Relaxed structures: LaIn3

In LaIn3, every In atom was replaced by Pd or Pb. Each began in the structure of LaIn3, and the atoms and the lattice relaxed within its symmetry.

LaPb3 (Pm-3m), relaxed in PBE (CP2K):
{"group": "Pm-3m", "cell": {"a": 4.995}, "sites": [["La", "1a", 0, 0, 0], ["Pb", "3c", 0, 0.5, 0.5]]}

LaPb3 (Pm-3m), held on the lattice of LaIn3, relaxed in PBEsol (VASP):
{"group": "Pm-3m", "cell": {"a": 4.705}, "sites": [["La", "1a", 0, 0, 0], ["Pb", "3c", 0, 0.5, 0.5]]}

LaPb3 (Pm-3m), held on the lattice of LaIn3, relaxed in LDA (Quantum ESPRESSO):
{"group": "Pm-3m", "cell": {"a": 4.654}, "sites": [["La", "1a", 0, 0, 0], ["Pb", "3c", 0, 0.5, 0.5]]}
